Relaxed structures: Cd2ZnSe3

Films of Cd2ZnSe3 with (010) faces were cut to different thicknesses. Each has the bulk's composition, and bare surfaces. Indices refer to the conventional cell of the ordered crystal (Imm2). On the cubic axes of the simpler crystal in which Zn and Cd aren't told apart, (010) is of the type {110}. The in-plane lattice was held at the bulk's, and all atoms relaxed.

Cd2ZnSe3 (Imm2), relaxed in HSE06:
{"group": "Imm2", "cell": {"a": 4.224, "b": 12.712, "c": 6.014}, "sites": [["Cd", "4d", 0, 0.3365, 0.0001], ["Se", "2b", 0, 0.5, 0.725], ["Se", "4d", 0, 0.1592, 0.7654], ["Zn", "2a", 0, 0, 0.0004]]}

Cd2ZnSe3 (Imm2), relaxed in r2SCAN+D3(BJ)-ATM:
{"group": "Imm2", "cell": {"a": 4.186, "b": 12.62, "c": 5.979}, "sites": [["Cd", "4d", 0, 0.3367, 0.0005], ["Se", "2b", 0, 0.5, 0.2769], ["Se", "4d", 0, 0.1586, 0.2332], ["Zn", "2a", 0, 0, 0.9992]]}

The (010) surface of Cd2ZnSe3 (Imm2), 6.3 Å film, relaxed in HSE06:
6
Lattice="6.0168 0 0 0 4.2235 0 0 0 17.109" pbc="T T F"
Se 4.424 2.112 6.382
Cd 5.816 0 6.87
Se 1.813 0 8.554
Zn 3.241 2.112 8.554
Cd 5.816 0 10.239
Se 4.424 2.112 10.727

The (010) surface of Cd2ZnSe3 (Imm2), 6.3 Å film, relaxed in PBEsol:
6
Lattice="5.9523 0 0 0 4.1758 0 0 0 17.109" pbc="T T F"
Se 4.36 2.088 6.388
Cd 5.744 0 6.926
Se 1.823 0 8.554
Zn 3.229 2.088 8.554
Cd 5.744 0 10.183
Se 4.36 2.088 10.721

The (010) surface of Cd2ZnSe3 (Imm2), 6.3 Å film, relaxed in r2SCAN:
6
Lattice="6.0046 0 0 0 4.2031 0 0 0 17.109" pbc="T T F"
Se 4.402 2.102 6.387
Cd 5.801 0 6.897
Se 1.829 0 8.554
Zn 3.246 2.102 8.554
Cd 5.801 0 10.212
Se 4.402 2.102 10.722

The (010) surface of Cd2ZnSe3 (Imm2), 6.3 Å film, relaxed in r2SCAN+D3(BJ)-ATM:
6
Lattice="5.9791 0 0 0 4.1854 0 0 0 17.109" pbc="T T F"
Se 4.376 2.093 6.384
Cd 5.78 0 6.897
Se 1.824 0 8.554
Zn 3.236 2.093 8.554
Cd 5.78 0 10.211
Se 4.376 2.093 10.725

The (010) surface of Cd2ZnSe3 (Imm2), 12.6 Å film, relaxed in HSE06:
12
Lattice="6.0168 0 0 0 4.2235 0 0 0 23.3958" pbc="T T F"
Se 4.374 2.112 6.316
Cd 5.699 0 6.964
Zn 3.1 2.112 8.393
Se 1.737 0 8.562
Se 4.508 2.112 10.48
Cd 0.097 0 10.683
Cd 3.106 2.112 12.713
Se 1.5 0 12.916
Se 4.746 2.112 14.834
Zn 0.092 0 15.003
Cd 2.691 2.112 16.432
Se 1.365 0 17.08

The (010) surface of Cd2ZnSe3 (Imm2), 12.6 Å film, relaxed in PBEsol:
12
Lattice="5.9523 0 0 0 4.1758 0 0 0 23.3958" pbc="T T F"
Se 4.317 2.088 6.354
Cd 5.622 0 7.065
Zn 3.074 2.088 8.419
Se 1.737 0 8.609
Se 4.458 2.088 10.48
Cd 0.1 0 10.699
Cd 3.076 2.088 12.697
Se 1.482 0 12.916
Se 4.713 2.088 14.787
Zn 0.097 0 14.977
Cd 2.645 2.088 16.33
Se 1.341 0 17.042

The (010) surface of Cd2ZnSe3 (Imm2), 12.6 Å film, relaxed in r2SCAN:
12
Lattice="6.0046 0 0 0 4.2031 0 0 0 23.3958" pbc="T T F"
Se 4.352 2.102 6.327
Cd 5.675 0 7.012
Zn 3.097 2.102 8.396
Se 1.748 0 8.578
Se 4.498 2.102 10.468
Cd 0.106 0 10.692
Cd 3.108 2.102 12.703
Se 1.496 0 12.928
Se 4.75 2.102 14.818
Zn 0.094 0 15
Cd 2.673 2.102 16.384
Se 1.349 0 17.069

The (010) surface of Cd2ZnSe3 (Imm2), 12.6 Å film, relaxed in r2SCAN+D3(BJ)-ATM:
12
Lattice="5.9791 0 0 0 4.1854 0 0 0 23.3958" pbc="T T F"
Se 4.328 2.093 6.332
Cd 5.652 0 7.03
Zn 3.083 2.093 8.402
Se 1.742 0 8.594
Se 4.481 2.093 10.466
Cd 0.107 0 10.703
Cd 3.097 2.093 12.693
Se 1.492 0 12.929
Se 4.732 2.093 14.802
Zn 0.094 0 14.994
Cd 2.662 2.093 16.366
Se 1.338 0 17.064

The (010) surface of Cd2ZnSe3 (Imm2), 18.9 Å film, relaxed in HSE06:
18
Lattice="6.0168 0 0 0 4.2235 0 0 0 29.6826" pbc="T T F"
Se 4.339 2.112 6.288
Cd 5.67 0 6.917
Zn 3.074 2.112 8.373
Se 1.708 0 8.513
Se 4.465 2.112 10.469
Cd 0.054 0 10.614
Cd 3.084 2.112 12.739
Se 1.484 0 12.832
Zn 0.056 0 14.841
Se 4.721 2.112 14.841
Se 1.484 0 16.851
Cd 3.084 2.112 16.944
Cd 0.054 0 19.069
Se 4.465 2.112 19.214
Se 1.708 0 21.17
Zn 3.074 2.112 21.31
Cd 5.67 0 22.765
Se 4.339 2.112 23.395

The (010) surface of Cd2ZnSe3 (Imm2), 18.9 Å film, relaxed in PBEsol:
18
Lattice="5.9523 0 0 0 4.1758 0 0 0 29.6826" pbc="T T F"
Se 4.281 2.088 6.36
Cd 5.593 0 7.05
Zn 3.049 2.088 8.435
Se 1.709 0 8.59
Se 4.413 2.088 10.506
Cd 0.057 0 10.658
Cd 3.054 2.088 12.76
Se 1.465 0 12.859
Zn 0.051 0 14.841
Se 4.676 2.088 14.841
Se 1.465 0 16.823
Cd 3.054 2.088 16.923
Cd 0.057 0 19.025
Se 4.413 2.088 19.176
Se 1.709 0 21.093
Zn 3.049 2.088 21.248
Cd 5.593 0 22.632
Se 4.281 2.088 23.322

The (010) surface of Cd2ZnSe3 (Imm2), 18.9 Å film, relaxed in r2SCAN:
18
Lattice="6.0046 0 0 0 4.2031 0 0 0 29.6826" pbc="T T F"
Se 4.315 2.102 6.308
Cd 5.645 0 6.973
Zn 3.069 2.102 8.387
Se 1.718 0 8.536
Se 4.45 2.102 10.469
Cd 0.06 0 10.627
Cd 3.086 2.102 12.745
Se 1.478 0 12.847
Zn 0.058 0 14.841
Se 4.724 2.102 14.841
Se 1.478 0 16.835
Cd 3.086 2.102 16.938
Cd 0.06 0 19.055
Se 4.45 2.102 19.213
Se 1.718 0 21.147
Zn 3.069 2.102 21.296
Cd 5.645 0 22.71
Se 4.315 2.102 23.374

The (010) surface of Cd2ZnSe3 (Imm2), 18.9 Å film, relaxed in r2SCAN+D3(BJ)-ATM:
18
Lattice="5.9791 0 0 0 4.1854 0 0 0 29.6826" pbc="T T F"
Se 4.29 2.093 6.326
Cd 5.622 0 7.001
Zn 3.057 2.093 8.407
Se 1.712 0 8.562
Se 4.431 2.093 10.483
Cd 0.06 0 10.646
Cd 3.075 2.093 12.751
Se 1.473 0 12.856
Zn 0.056 0 14.841
Se 4.705 2.093 14.841
Se 1.473 0 16.826
Cd 3.075 2.093 16.932
Cd 0.06 0 19.037
Se 4.431 2.093 19.2
Se 1.712 0 21.121
Zn 3.057 2.093 21.276
Cd 5.622 0 22.682
Se 4.29 2.093 23.356
